Relaxed structures from a DFT study of interstitial As in SiO2 (P3221)

They can include metastable forms and reference structures, such as a clean host or a free molecule. Learned potentials proposed many of the starting structures, and made any amorphous part.

A periodic cell (AsO48Si24, charge +3), relaxed in r2SCAN:
73
Lattice="-4.9196 -8.521 0 -9.8392 0 0 0 0 -10.8317" pbc="T T T"
Si -1.188 -1.97 -10.759
Si -6.164 -1.938 -10.803
O -7.124 -6.313 -10.442
O -12.087 -6.116 -10.215
O -4.723 -1.684 -10.118
O -9.636 -1.605 -10.057
Si -6.268 -7.568 -9.966
O -4.68 -7.035 -9.94
O -9.58 -6.792 -9.706
O -2.284 -2.464 -9.707
O -7.161 -2.45 -9.64
Si -11.012 -6.547 -9.046
Si -8.591 -2.22 -8.955
Si -3.708 -2.191 -8.99
O -6.561 -8.135 -8.523
O -9.142 -3.621 -8.406
O -11.605 -7.879 -8.344
O -4.204 -3.582 -8.275
As -4.109 -6.026 -8.221
O -11.007 -5.388 -7.921
O -3.618 -1.12 -7.798
O -5.682 -5.486 -7.702
O -8.496 -1.128 -7.75
Si -10.058 -4.251 -7.231
Si -2.597 -0.006 -7.231
Si -7.535 -0.005 -7.134
Si -5.095 -4.073 -6.989
O -8.36 -7.286 -6.667
O -13.462 -7.25 -6.605
O -11.015 -3.117 -6.607
O -6.055 -2.97 -6.426
O -9.109 -4.865 -6.084
O -1.651 -0.591 -6.071
O -4.031 -4.756 -5.95
O -6.64 -0.485 -5.903
Si -8.511 -6.22 -5.451
Si -1.16 -1.998 -5.436
Si -3.597 -6.173 -5.263
Si -6.075 -1.85 -5.222
O -11.943 -6.071 -4.754
O -7.054 -5.965 -4.791
O -9.513 -1.788 -4.843
O -4.604 -1.636 -4.607
O -9.472 -6.753 -4.26
O -4.634 -6.72 -4.195
O -2.145 -2.492 -4.248
O -7.062 -2.447 -4.117
Si -10.918 -6.552 -3.583
Si -6.114 -6.464 -3.583
Si -8.582 -2.263 -3.614
Si -3.564 -2.279 -3.534
O -11.41 -7.983 -3.009
O -9.113 -3.65 -2.994
O -6.616 -7.855 -2.903
O -4.152 -3.662 -2.946
O -8.556 -1.131 -2.458
O -10.951 -5.416 -2.411
O -6.07 -5.364 -2.407
O -3.359 -1.296 -2.241
Si -7.525 -0.031 -1.908
Si -7.615 -8.444 -1.81
Si -10.047 -4.207 -1.818
Si -5.139 -4.207 -1.786
O -13.386 -7.301 -1.455
O -8.705 -7.398 -1.281
O -10.914 -2.964 -1.175
O -6.038 -3.053 -1.131
O -4.222 -4.868 -0.593
O -9.138 -4.822 -0.613
O -6.715 -0.564 -0.615
O -1.683 -0.297 -0.353
Si -13.425 -6.287 -0.253
Si -8.683 -6.269 -0.108

A periodic cell (AsO48Si24, charge -2, atomic moments summing to 0.6 μB), relaxed in r2SCAN:
73
Lattice="-4.9196 -8.521 0 -9.8392 0 0 0 0 -10.8317" pbc="T T T"
Si -8.649 -6.213 -10.804
Si -6.115 -1.869 -10.735
O -7.118 -6.121 -10.295
O -9.697 -1.592 -10.068
O -12.037 -5.999 -10.018
O -4.723 -1.61 -9.961
O -4.637 -6.934 -9.896
O -2.161 -2.395 -9.795
O -7.215 -2.411 -9.675
O -9.551 -6.733 -9.564
Si -6.039 -6.595 -9.186
Si -8.663 -2.179 -9.013
Si -3.537 -2.211 -9.039
Si -11.021 -6.547 -8.916
O -3.95 -3.677 -8.471
O -6.57 -7.897 -8.405
O -9.163 -3.596 -8.408
O -11.504 -7.94 -8.261
O -5.879 -5.415 -8.098
O -10.964 -5.434 -7.754
O -3.43 -1.185 -7.773
O -8.539 -1.115 -7.797
Si -4.985 -4.272 -7.397
Si -7.451 -8.506 -7.199
Si -10.051 -4.223 -7.217
Si -7.551 -0.047 -7.118
O -5.935 -3.081 -6.9
O -8.395 -7.359 -6.559
O -11.035 -3.115 -6.587
O -13.356 -7.391 -6.462
O -4.194 -4.892 -6.128
O -9.045 -4.839 -6.122
O -6.656 -0.746 -5.983
O -1.543 -0.548 -6.047
Si -6.168 -2.232 -5.533
Si -8.528 -6.192 -5.436
Si -3.635 -6.204 -5.375
Si -10.935 -1.98 -5.423
O -9.418 -1.936 -4.938
O -7.081 -5.931 -4.784
O -4.721 -2.032 -4.837
O -12.036 -5.859 -4.741
O -7.244 -3.056 -4.699
O -9.565 -6.666 -4.308
O -2.168 -2.374 -4.272
O -4.668 -6.654 -4.213
Si -8.415 -2.402 -3.658
Si -3.652 -2.203 -3.656
Si -11.017 -6.46 -3.613
Si -6.114 -6.341 -3.564
O -11.516 -7.868 -3.112
O -9.012 -3.782 -2.95
O -6.761 -7.619 -2.83
O -3.989 -3.515 -2.788
O -7.248 -1.61 -2.797
O -3.712 -0.903 -2.701
O -5.97 -5.183 -2.458
O -10.923 -5.407 -2.407
As -9.63 -0.929 -2.101
Si -7.506 -0.108 -1.946
Si -7.802 -8.358 -1.83
Si -10.025 -4.235 -1.772
Si -4.995 -4.144 -1.694
O -13.017 -7.13 -1.323
O -8.786 -7.233 -1.22
O -11.068 -3.193 -1.125
O -5.896 -3.058 -0.962
O -6.593 -0.505 -0.591
O -2.209 -0.54 -0.552
O -9.135 -4.781 -0.513
O -4.128 -4.847 -0.54
Si -1.172 -1.806 -0.208
Si -13.363 -6.265 -0.062

A periodic cell (AsO108Si54, charge -2, atomic moments summing to 0.6 μB), relaxed in r2SCAN:
163
Lattice="7.3794 -4.2605 -10.8317 0 8.521 -10.8317 7.3794 4.2605 10.8317" pbc="T T T"
O 8.961 5.493 -17.68
O 5.678 3.62 -16.863
Si 8.632 6.327 -16.327
Si 6.267 2.261 -16.245
O 5.386 6.579 -15.751
O 7.724 2.47 -15.593
O 10.041 6.62 -15.572
O 7.568 5.45 -15.525
Si 6.388 6.094 -14.49
Si 8.725 2.026 -14.409
Si 11.089 6.248 -14.418
O 8.219 0.636 -13.752
O 5.774 4.7 -13.824
O 10.663 4.885 -13.672
O 7.522 6.939 -13.654
O 11.194 7.432 -13.324
O 8.782 3.124 -13.229
As 5.146 7.55 -12.882
Si 7.248 0.029 -12.61
Si 4.814 4.217 -12.619
Si 9.692 4.267 -12.539
O 6.292 1.164 -11.985
O 3.767 5.23 -11.945
O 8.768 5.356 -11.838
O 13.051 7.91 -11.478
O 8.147 -0.563 -11.399
O 10.625 3.632 -11.378
O 5.764 3.654 -11.416
O 8.174 7.961 -11.41
O 2.823 7.924 -11.292
Si 3.842 6.61 -11.003
Si 8.628 -1.982 -10.791
Si 6.257 2.264 -10.796
Si 11.157 2.252 -10.761
Si 13.604 6.54 -10.827
Si 8.653 6.576 -10.787
O 7.727 2.422 -10.152
O 10.125 6.824 -10.147
O 5.108 6.778 -9.96
O 2.793 5.958 -9.818
O 12.583 6.019 -9.689
O 7.663 -2.45 -9.589
O 10.175 1.713 -9.59
O 5.262 1.756 -9.624
O 7.657 6.053 -9.618
Si 1.405 6.245 -9.119
Si 6.19 -2.24 -8.978
Si 3.795 1.994 -9.003
Si 8.705 1.953 -8.956
Si 11.134 6.271 -9.031
Si 6.204 6.245 -8.947
O 3.473 9.062 -8.461
O 10.602 4.872 -8.428
O 8.134 9.16 -8.36
O 8.183 0.595 -8.266
O 5.771 4.821 -8.3
O 13.053 9.156 -8.338
O 1.517 7.352 -7.932
O 6.219 -1.092 -7.849
O 3.836 3.102 -7.827
O 8.757 3.112 -7.828
O 11.222 7.345 -7.829
O 6.345 7.308 -7.73
Si 2.46 8.507 -7.334
Si 4.772 4.244 -7.177
Si 9.709 4.267 -7.23
Si 7.252 8.506 -7.175
Si 12.121 8.516 -7.179
Si 7.205 -0.035 -7.129
O 11.225 1.116 -6.582
O 3.838 5.409 -6.563
O 8.807 5.419 -6.553
O 13.745 5.437 -6.611
O 11.137 9.635 -6.562
O 6.3 1.135 -6.49
O 6.265 9.617 -6.546
O 0.84 3.667 -6.075
O 10.706 3.653 -6.121
O 3.294 7.923 -6.069
O 8.085 -0.741 -5.987
O 3.407 -0.581 -6.009
O 5.643 3.622 -5.971
O 8.242 7.938 -6.02
Si 3.869 -2.012 -5.392
Si 1.358 2.306 -5.39
Si 11.175 2.27 -5.439
Si 3.799 6.543 -5.412
Si 8.751 6.542 -5.391
Si 6.205 2.254 -5.329
O 12.638 2.495 -4.795
O 5.268 6.766 -4.78
O 2.788 2.611 -4.713
O 7.664 2.568 -4.732
O 10.208 6.752 -4.737
O 10.152 1.856 -4.278
O 12.66 5.949 -4.268
O 5.186 1.744 -4.179
O 7.731 6.044 -4.239
O 2.812 6.071 -4.22
O 5.18 10.277 -4.235
O 10.183 10.366 -4.232
Si 8.694 2.043 -3.59
Si 13.627 2.027 -3.606
Si 11.222 6.212 -3.592
Si 6.269 6.286 -3.606
Si 8.705 10.548 -3.627
Si 3.742 2.051 -3.527
O 8.248 0.661 -2.995
O 13.096 0.655 -2.954
O 10.693 4.819 -2.98
O 8.229 9.157 -2.955
O 3.035 0.764 -2.875
O 5.734 4.92 -2.946
O 13.699 3.156 -2.452
O 6.336 7.418 -2.456
O 8.626 11.708 -2.51
O 3.889 3.161 -2.366
O 8.771 3.182 -2.445
O 11.295 7.262 -2.383
Si 7.258 -0.1 -1.898
Si 12.131 0.026 -1.814
Si 4.828 4.314 -1.751
Si 9.727 4.284 -1.801
Si 7.275 8.555 -1.799
Si 2.107 0.055 -1.743
O 1.133 1.212 -1.167
O 11.208 1.177 -1.165
O 6.722 1.419 -1.239
O 8.817 5.468 -1.192
O 6.324 9.692 -1.17
O 3.849 5.44 -1.134
O 10.623 3.668 -0.602
O 5.78 3.783 -0.57
O 8.181 7.931 -0.617
Si 11.127 2.268 0.021
Si 6.387 2.367 -0.034
Si 8.734 6.552 0.002
O 2.75 2.414 0.611
O 12.591 2.491 0.657
O 5.245 6.749 0.69
O 10.187 6.756 0.659
O 7.658 11.05 0.671
O 7.706 2.717 0.843
O 5.285 1.765 1.003
O 10.135 1.761 1.188
O 7.73 6.032 1.159
Si 3.858 1.956 1.706
Si 6.283 6.262 1.826
Si 8.707 2.033 1.895
O 8.221 9.141 2.403
O 5.785 4.888 2.497
O 10.653 4.864 2.46
O 3.915 3.103 2.859
O 6.353 7.392 2.976
O 8.872 3.062 3.133
Si 4.79 4.239 3.591
Si 7.299 8.553 3.58
Si 9.796 4.255 3.689
O 8.862 5.41 4.32
O 5.681 3.606 4.783
Si 6.195 2.225 5.434
O 7.674 2.444 6.03
O 7.707 6.06 6.581

A periodic cell (AsO48Si24, charge -2, atomic moments summing to 0.5 μB), relaxed in r2SCAN:
73
Lattice="-4.9196 -8.521 0 -9.8392 0 0 0 0 -10.8317" pbc="T T T"
Si -8.462 -6.214 -10.825
As -3.805 -0.07 -10.405
O -4.69 -2.618 -10.264
O -9.44 -1.78 -10.313
O -12.048 -5.904 -10.192
O -6.985 -5.927 -10.131
O -2.041 -2.462 -9.82
O -4.583 -6.892 -9.732
O -7.155 -2.816 -9.682
O -9.538 -5.95 -9.535
Si -8.542 -2.278 -9.083
Si -3.521 -2.201 -9.146
Si -5.99 -6.517 -9.024
Si -11.001 -6.224 -9.004
O -11.333 -7.723 -8.453
O -6.509 -7.874 -8.306
O -3.776 -3.64 -8.28
O -9.217 -3.458 -8.247
O -8.282 -1.031 -8.086
O -5.743 -5.403 -7.887
O -11.183 -5.224 -7.735
O -3.377 -1.31 -7.725
Si -12.287 -8.444 -7.369
Si -4.816 -4.247 -7.241
Si -2.597 -0.004 -7.216
Si -10.141 -4.149 -7.136
O -8.551 -7.377 -6.723
O -13.238 -7.344 -6.681
O -5.837 -3.113 -6.679
O -11.001 -3.009 -6.416
O -6.477 -0.614 -6.208
O -9.167 -4.887 -6.072
O -4.055 -4.903 -5.958
O -1.689 -0.476 -5.949
Si -8.61 -6.296 -5.52
Si -5.992 -1.997 -5.533
Si -13.455 -6.358 -5.419
Si -1.189 -1.859 -5.291
O -7.135 -6.091 -4.925
O -4.597 -1.74 -4.784
O -9.527 -1.651 -4.741
O -12.096 -6.197 -4.569
O -4.729 -7.026 -4.476
O -7.081 -2.511 -4.452
O -9.588 -6.868 -4.377
O -2.152 -2.394 -4.121
Si -6.169 -6.734 -3.78
Si -8.485 -2.295 -3.691
Si -10.939 -6.652 -3.54
Si -3.648 -2.196 -3.549
O -6.753 -8.066 -3.145
O -9.033 -3.701 -3.137
O -4.157 -3.622 -2.984
O -11.31 -8.06 -2.84
O -5.921 -5.553 -2.718
O -8.315 -1.267 -2.464
O -10.781 -5.509 -2.421
O -3.686 -1.087 -2.406
Si -5.116 -4.418 -1.958
Si -9.858 -4.295 -1.859
Si -7.623 -8.458 -1.7
Si -7.372 -0.192 -1.731
O -8.152 -6.869 -1.541
O -6.209 -3.405 -1.329
O -10.856 -3.162 -1.29
O -13.183 -7.538 -1.105
O -1.339 -0.616 -0.973
O -4.198 -5.087 -0.818
O -8.877 -4.734 -0.689
O -6.541 -0.942 -0.57
Si -10.89 -1.981 -0.18
Si -13.431 -6.349 -0.045
Si -6.141 -2.43 -0.041

A periodic cell (AsO48Si24, charge -2, atomic moments summing to 0.6 μB), relaxed in r2SCAN:
73
Lattice="-4.9196 -8.521 0 -9.8392 0 0 0 0 -10.8317" pbc="T T T"
Si -5.988 -2.008 -10.81
O -6.949 -6.856 -10.517
O -11.881 -5.984 -10.224
O -9.475 -1.462 -10.246
O -4.546 -1.904 -10.113
O -2.044 -2.403 -9.752
O -4.434 -6.988 -9.737
O -9.467 -6.879 -9.691
O -7.103 -2.192 -9.689
Si -5.966 -6.816 -9.199
Si -10.88 -6.45 -9.024
Si -3.438 -2.232 -8.981
Si -8.572 -2.063 -9.035
O -9.226 -3.417 -8.56
As -6.604 -4.823 -8.511
O -11.498 -7.792 -8.362
O -6.308 -8.056 -8.214
O -3.729 -3.599 -8.185
O -10.737 -5.305 -7.946
O -3.449 -1.032 -7.91
O -8.443 -1.02 -7.799
Si -12.452 -8.362 -7.198
Si -4.944 -4.061 -7.192
Si -7.462 -8.459 -7.132
Si -9.761 -4.227 -7.132
O -8.185 -4.802 -6.82
O -10.71 -2.905 -6.702
O -5.699 -2.717 -6.668
O -8.395 -7.275 -6.624
O -13.421 -7.219 -6.605
O -6.622 -0.39 -5.972
O -4.247 -4.796 -5.917
O -1.79 -0.619 -5.868
Si -8.642 -5.988 -5.561
O -9.963 -4.949 -5.552
Si -1.195 -2.051 -5.402
Si -6.055 -1.793 -5.419
Si -3.719 -6.213 -5.343
O -7.227 -5.804 -4.7
O -12.158 -6.082 -4.595
O -4.687 -1.634 -4.598
O -7.156 -2.474 -4.455
O -9.707 -1.781 -4.516
O -9.457 -6.936 -4.363
O -2.294 -2.751 -4.422
O -4.811 -6.794 -4.304
Si -10.87 -6.548 -3.724
Si -3.669 -2.44 -3.653
Si -6.262 -6.508 -3.647
Si -8.5 -2.291 -3.59
O -6.812 -7.929 -3.108
O -11.362 -7.954 -3.048
O -4.295 -3.802 -3.047
O -8.815 -3.695 -2.88
O -10.745 -5.445 -2.515
O -3.44 -1.482 -2.392
O -8.285 -1.192 -2.429
O -6.079 -5.541 -2.345
Si -2.657 -0.167 -1.92
Si -7.32 -0.03 -1.863
Si -9.767 -4.399 -1.788
Si -5.121 -4.382 -1.775
O -8.691 -7.725 -1.261
O -13.167 -7.402 -1.224
O -5.989 -3.212 -1.073
O -10.632 -3.256 -1.042
O -1.549 -0.718 -0.893
O -8.815 -5.152 -0.715
O -4.104 -4.979 -0.666
O -6.322 -0.634 -0.749
Si -8.484 -6.613 -0.104
Si -10.845 -1.981 -0.069
Si -13.318 -6.331 -0.033

A periodic cell (AsO48Si24, atomic moments summing to 0.5 μB), relaxed in r2SCAN:
73
Lattice="-4.9196 -8.521 0 -9.8392 0 0 0 0 -10.8317" pbc="T T T"
Si -3.617 -6.147 -10.787
Si -1.307 -2.09 -10.82
O -4.652 -1.405 -10.468
O -7.101 -6.191 -10.382
O -12.028 -5.898 -10.064
O -9.717 -1.849 -10.116
O -9.588 -6.86 -9.756
O -4.638 -6.736 -9.669
O -2.377 -2.603 -9.712
O -7.137 -2.37 -9.721
Si -3.846 -2.108 -9.263
Si -6.156 -6.583 -9.138
Si -10.971 -6.523 -8.998
O -4.844 -3.344 -8.957
Si -8.579 -2.231 -9.031
O -6.643 -7.968 -8.474
O -8.869 -3.675 -8.373
O -11.605 -7.85 -8.343
O -6.294 -5.391 -8.044
O -3.683 -1.137 -7.978
O -8.56 -1.094 -7.879
O -10.626 -5.49 -7.812
Si -5.454 -4.074 -7.627
Si -2.646 -0.086 -7.31
Si -12.533 -8.502 -7.194
Si -9.695 -4.347 -7.167
As -3.354 -4.325 -6.82
O -6.358 -3.132 -6.667
O -8.412 -7.471 -6.551
O -13.479 -7.404 -6.463
O -10.583 -3.202 -6.484
O -1.696 -0.789 -6.224
O -6.648 -0.629 -6.068
O -8.762 -4.963 -6.004
Si -6.184 -2.051 -5.466
Si -8.298 -6.372 -5.372
Si -10.937 -2.047 -5.433
O -4.01 -4.988 -5.275
Si -13.317 -6.499 -5.119
O -4.662 -1.97 -4.931
O -11.733 -6.409 -4.831
O -6.788 -6.246 -4.812
O -9.574 -1.624 -4.696
O -2.171 -2.576 -4.343
O -7.121 -2.45 -4.215
O -9.255 -6.812 -4.136
O -4.398 -7.066 -3.921
Si -3.641 -2.32 -3.719
Si -10.758 -6.653 -3.576
Si -8.566 -2.162 -3.559
Si -5.909 -6.637 -3.501
O -11.341 -7.973 -2.864
O -4.104 -3.605 -2.885
O -9.081 -3.543 -2.915
O -6.529 -7.956 -2.84
O -3.607 -1.092 -2.673
O -10.861 -5.427 -2.53
O -5.946 -5.4 -2.454
O -8.505 -1.017 -2.428
Si -12.483 -8.396 -1.803
Si -10.012 -4.261 -1.815
Si -5.095 -4.203 -1.774
Si -2.709 -0.051 -1.847
O -8.609 -7.416 -1.294
O -13.337 -7.165 -1.208
O -11.023 -3.194 -1.158
O -6.068 -3.04 -1.194
O -9.095 -4.901 -0.648
O -4.197 -4.768 -0.552
O -1.886 -0.729 -0.627
O -6.793 -0.496 -0.555
Si -8.608 -6.337 -0.096
Si -6.152 -1.874 -0.068

A periodic cell (AsO108Si54, atomic moments summing to 0.5 μB), relaxed in r2SCAN:
163
Lattice="7.3794 -4.2605 -10.8317 0 8.521 -10.8317 7.3794 4.2605 10.8317" pbc="T T T"
O 8.482 5.505 -17.559
O 5.813 3.641 -16.936
Si 6.343 2.274 -16.26
O 7.851 2.446 -15.701
O 7.704 6.033 -15.084
Si 11.159 6.268 -14.535
Si 8.706 1.908 -14.428
Si 6.252 6.279 -14.43
O 7.914 0.655 -13.822
O 5.735 4.91 -13.761
O 10.702 4.947 -13.751
O 11.175 7.483 -13.467
O 8.845 3.101 -13.348
O 6.322 7.414 -13.287
Si 6.987 0.045 -12.673
Si 9.725 4.269 -12.669
Si 4.778 4.32 -12.601
O 6.075 1.196 -12.012
O 8.755 5.395 -12.038
O 3.866 5.483 -11.957
O 13.014 7.849 -11.57
O 7.94 -0.553 -11.529
O 10.63 3.656 -11.479
O 8.162 7.893 -11.456
O 3.301 7.989 -11.455
O 5.686 3.701 -11.414
Si 8.649 -1.846 -10.907
Si 8.68 6.488 -10.85
Si 6.183 2.286 -10.821
Si 3.788 6.605 -10.791
O 7.69 2.436 -10.269
O 10.129 6.742 -10.188
O 5.226 6.847 -10.098
O 7.707 -2.382 -9.7
O 10.165 1.751 -9.716
O 7.662 5.934 -9.721
O 12.609 6.007 -9.718
O 5.236 1.807 -9.606
O 2.75 6.12 -9.649
Si 8.7 1.986 -9.086
Si 1.238 6.291 -9.112
Si 6.244 -2.203 -9.049
Si 3.758 2.032 -9.007
Si 6.264 6.277 -8.995
Si 11.166 6.257 -9.046
O 8.193 0.614 -8.405
O 10.659 4.87 -8.403
O 13.108 9.185 -8.419
O 5.65 4.951 -8.317
O 8.454 9.047 -8.322
O 1.136 7.487 -8.021
O 6.282 -1.098 -7.868
O 8.746 3.135 -7.945
O 6.522 7.387 -7.852
O 11.286 7.374 -7.884
O 3.815 3.131 -7.828
Si 2.026 8.773 -7.619
Si 9.7 4.244 -7.267
Si 7.238 0.035 -7.235
Si 4.741 4.272 -7.169
Si 7.46 8.508 -7.174
Si 12.219 8.523 -7.238
O 11.17 1.103 -6.64
O 6.312 1.198 -6.621
O 8.794 5.399 -6.599
As 4.022 8.469 -6.613
O 11.268 9.638 -6.557
O 6.628 9.761 -6.599
O 3.752 5.338 -6.464
O 13.685 5.362 -6.545
O 3.317 -0.61 -6.085
O 10.613 3.601 -6.101
O 0.874 3.658 -6.101
O 8.151 -0.551 -6.03
O 5.713 3.657 -6.032
O 8.269 7.874 -5.935
Si 8.631 -1.992 -5.477
Si 11.152 2.222 -5.475
Si 3.799 -1.996 -5.42
Si 1.361 2.293 -5.397
Si 6.265 2.274 -5.42
Si 8.819 6.466 -5.385
O 3.177 7.655 -5.227
Si 3.782 6.17 -5.074
O 10.143 -1.893 -4.917
O 12.642 2.441 -4.899
O 5.249 -1.756 -4.763
O 2.831 2.512 -4.771
O 7.732 2.505 -4.793
O 10.31 6.71 -4.829
O 5.33 6.305 -4.658
O 5.284 1.739 -4.253
O 10.19 1.74 -4.269
O 5.251 10.278 -4.339
O 10.14 10.334 -4.266
O 7.892 5.92 -4.177
O 12.764 6.131 -4.183
O 2.778 5.539 -3.984
Si 13.594 2.026 -3.661
Si 3.833 2.009 -3.605
Si 8.737 2.018 -3.621
Si 11.274 6.304 -3.597
Si 8.703 10.598 -3.58
Si 6.432 6.065 -3.514
O 3.276 0.637 -2.972
O 13.137 0.62 -3.023
O 10.751 4.917 -2.967
O 8.165 9.199 -2.986
O 8.209 0.658 -2.938
O 6.017 4.712 -2.754
O 13.462 3.147 -2.5
O 8.838 3.17 -2.494
O 6.403 7.31 -2.49
O 3.946 3.119 -2.436
O 11.226 7.445 -2.446
O 8.803 11.672 -2.38
Si 12.136 0.025 -1.901
Si 7.26 0.022 -1.798
Si 2.349 0.065 -1.78
Si 9.762 4.315 -1.842
Si 7.247 8.517 -1.845
Si 4.873 4.225 -1.72
O 1.423 1.238 -1.173
O 6.313 1.161 -1.162
O 11.242 1.19 -1.232
O 3.961 5.45 -1.207
O 8.821 5.466 -1.213
O 6.21 9.598 -1.248
O 10.657 3.695 -0.652
O 8.185 7.95 -0.653
O 5.678 3.618 -0.461
Si 11.184 2.298 -0.054
Si 6.181 10.736 -0.102
Si 3.806 6.544 -0.022
Si 8.715 6.56 -0.026
Si 6.191 2.19 0.072
O 2.741 2.926 0.41
O 7.672 10.941 0.471
O 12.634 2.535 0.6
O 10.161 6.81 0.644
O 5.244 6.823 0.651
O 7.615 2.361 0.789
O 5.062 1.664 1.107
O 10.181 1.802 1.103
O 7.699 6.019 1.112
Si 3.602 2.183 1.562
Si 8.766 1.958 1.843
Si 6.251 6.265 1.782
O 2.667 0.907 1.87
O 5.691 4.879 2.391
O 10.591 4.908 2.434
O 8.146 9.18 2.419
O 3.791 3.117 2.868
O 8.805 3.094 2.993
O 6.357 7.346 2.976
Si 4.744 4.243 3.534
Si 9.711 4.266 3.626
Si 7.265 8.521 3.604
O 8.768 5.38 4.316
O 5.682 3.624 4.692
Si 6.306 2.317 5.393
O 7.685 2.674 6.145
O 7.726 6.147 6.629

A periodic cell (AsO48Si24, atomic moments summing to 0.5 μB), relaxed in r2SCAN:
73
Lattice="-4.9196 -8.521 0 -9.8392 0 0 0 0 -10.8317" pbc="T T T"
Si -8.627 -6.278 -10.783
Si -6.007 -1.796 -10.674
O -12.007 -6.158 -10.26
O -7.092 -6.099 -10.326
O -9.616 -1.778 -10.247
O -4.647 -6.791 -9.759
O -7.134 -2.548 -9.781
O -4.7 -1.467 -9.801
O -2.251 -2.503 -9.746
O -9.489 -6.609 -9.478
Si -6.104 -6.555 -9.129
Si -8.596 -2.336 -9.124
Si -11.034 -6.593 -9.043
Si -3.602 -2.235 -8.906
O -11.339 -8.104 -8.534
O -6.618 -7.928 -8.453
O -9.159 -3.716 -8.501
O -4.147 -3.668 -8.408
O -6.062 -5.415 -7.984
O -11.106 -5.462 -7.881
O -8.455 -1.23 -7.949
O -3.35 -1.273 -7.637
Si -7.445 -0.105 -7.399
Si -10.065 -4.361 -7.318
Si -5.101 -4.328 -7.281
Si -2.431 -0.042 -7.164
O -13.155 -7.273 -7.042
O -10.939 -3.205 -6.616
O -6.021 -3.177 -6.625
O -8.212 -7.455 -6.39
O -9.091 -4.997 -6.207
O -4.199 -5.014 -6.132
O -6.665 -0.693 -6.104
O -1.329 -0.654 -6.147
Si -13.33 -6.4 -5.686
Si -10.874 -2.089 -5.463
Si -6.053 -2.054 -5.467
Si -8.51 -6.241 -5.377
O -11.946 -6.05 -4.9
O -4.574 -1.769 -4.896
O -9.393 -1.986 -4.815
O -7.181 -5.716 -4.626
As -4.623 -7.79 -4.28
O -9.543 -6.766 -4.252
O -2.098 -2.433 -4.305
O -6.962 -2.593 -4.242
Si -11.029 -6.548 -3.662
Si -3.576 -2.199 -3.698
Si -8.422 -2.426 -3.586
O -4.799 -6.138 -3.489
Si -6.387 -5.987 -3.245
O -11.535 -7.939 -3.001
O -9.056 -3.773 -2.98
O -4.082 -3.552 -2.994
O -6.918 -7.364 -2.619
O -3.536 -1 -2.624
O -11.021 -5.424 -2.498
O -8.303 -1.349 -2.377
O -6.401 -4.756 -2.21
Si -10.067 -4.307 -1.834
Si -5.003 -4.044 -1.76
Si -7.508 -0.054 -1.803
Si -7.715 -8.425 -1.727
O -13.456 -7.473 -1.234
O -10.979 -3.117 -1.236
O -5.519 -2.732 -1.028
O -8.811 -7.545 -0.941
O -9.167 -4.933 -0.651
O -4.124 -4.939 -0.746
O -1.77 -0.62 -0.703
O -6.598 -0.471 -0.536
Si -13.475 -6.327 -0.095
Si -1.236 -2.001 -0.067
